Relaxed structures: HfZr5N6

The amount of F in HfZr5N6 was varied, by putting it in place of one N atom (next to 2 Hf and 4 Zr) in cells of 24 and 12 atoms. In each cell the atoms and the lattice relaxed.

F substituting for N (next to 2 Hf and 4 Zr) in HfZr5N6 (C2/m), 8.33% F, relaxed in PBEsol:
24
Lattice="-5.6036 -0.6443 -3.1607 -5.5902 0.6436 3.1735 2.8116 8.0446 0.0142" pbc="T T T"
N -2.813 3.525 -2.359
F -4.72 0.911 -1.824
N -3.678 6.493 -1.311
Zr -7.432 5.139 -1.024
Zr -1.851 5.145 -1.049
N -5.574 3.836 -0.784
N 0.017 3.843 -0.768
Zr -3.661 2.654 -0.436
N -7.421 1.269 -0.259
N -1.826 1.274 -0.247
Hf -2.85 7.989 0.147
N -6.555 6.8 0.293
N -0.958 6.794 0.257
Zr -4.676 5.478 0.539
Zr 0.936 5.476 0.539
N -2.795 4.236 0.79
Zr -1.039 2.974 1.045
Zr -6.523 2.887 1.069
N -4.683 1.577 1.333
Zr -2.795 0.339 1.585
Zr -5.478 8.313 1.621
N -3.696 7.058 1.87
Zr -3.653 3.26 2.537
Hf -2.845 8.59 3.098

F substituting for N (next to 2 Hf and 4 Zr) in HfZr5N6 (C2/m), 16.7% F, relaxed in PBEsol:
12
Lattice="0.0051 0.6424 3.1633 -5.6818 -0.0422 0.0178 -2.9097 -7.4367 3.1617" pbc="T T T"
Zr -2.742 0.277 1.595
N -0.939 -0.989 1.849
Zr -4.698 -2.295 2.121
N -2.832 -3.64 2.391
Zr -6.517 -4.742 2.62
N -4.719 -6.178 2.909
Hf -0.146 0.463 3.2
N -3.862 -0.586 3.419
Zr -1.959 -1.943 3.691
N -5.706 -3.208 3.954
Zr -3.941 -4.483 4.211
F -7.704 -5.917 4.508
